Relaxed structures: HfZrO4

In HfZrO4, every O atom was replaced by S or Se. Each began in the structure of HfZrO4, and the atoms and the lattice relaxed within its symmetry.

HfZrS4 (I-4m2), relaxed in PBEsol (VASP):
{"group": "I-4m2", "cell": {"a": 5.021, "c": 10.827}, "sites": [["Hf", "2a", 0, 0, 0], ["S", "4e", 0, 0, 0.2307], ["S", "4f", 0, 0.5, 0.0161], ["Zr", "2c", 0, 0.5, 0.25]]}

HfZrSe4 (I-4m2), relaxed in PBEsol (VASP):
{"group": "I-4m2", "cell": {"a": 5.271, "c": 10.927}, "sites": [["Hf", "2a", 0, 0, 0], ["Se", "4e", 0, 0, 0.2403], ["Se", "4f", 0, 0.5, 0.0068], ["Zr", "2c", 0, 0.5, 0.25]]}
